Computed properties of Ba3Ga4Si2 (C2/m)

The starting structure is a calculated one from the Alexandria database (agm005599602).

How was it computed?
Structure relaxed by r2SCAN in the program VASP. Also run on that structure: LDA (VASP). Relaxed separately: PBEsol (GPAW) and the machine-learned potential SevenNet-l3i5.

Computing times, on virtual CPUs of a shared Intel Xeon server
Method | k-points | One run
r2SCAN (VASP) | 7×7×3 | not given
r2SCAN (GPAW) | 7×7×3 | 4.3 min on 8 CPUs
PBEsol (GPAW) | 7×7×3 | 4.4 min on 2 CPUs
LDA (VASP) | 7×7×3 | not given
r2SCAN-L (VASP) | 7×7×3 | not given
v2-sregTM (VASP) | 7×7×3 | not given
SevenNet-l3i5 | n/a | under 1 s on 1 CPU
One run is the wall time to compute the 9-atom cell from scratch, at fixed geometry with those k-points, plus any analysis of its bands, orbitals and charges, which differs between methods.

The density of states is a broadened average over interpolated bands, and can be 20% or more from the value at the Fermi level itself.

Where are the atoms?
The crystal is monoclinic (C2/m). Its primitive cell in extended XYZ format, in Å:
9
Lattice="6.3428 -2.1544 0.034 6.3428 2.1544 0.034 -0.2522 0 9.0346" pbc="T T T"
Si 4.75 0 6.564
Si 7.683 0 2.538
Ga 0.594 0 3.511
Ga 11.839 0 5.592
Ga 3.254 0 8.545
Ga 9.18 0 0.558
Ba 0 0 0
Ba 4.105 0 3.042
Ba 8.328 0 6.061

What does the calculation predict?
Property | r2SCAN | PBEsol | SevenNet-l3i5 | LDA
Formation energy (eV/atom) | −0.574 | −0.489 | −0.475 | n/a
Volume per atom (Å³) | 27.44 | 26.89 | 28.10 | n/a
Bulk modulus (GPa) | n/a | n/a | 40 | n/a
Density of states at E_F (states/eV per atom) | 0.42 | 0.49 | n/a | 0.50

It has no band gap in r2SCAN, and the states at the Fermi level are mainly Ga p and Ba d.

What is known of its stability?
At 0 K, SevenNet-l3i5 finds no imaginary vibration in a supercell of 36 atoms.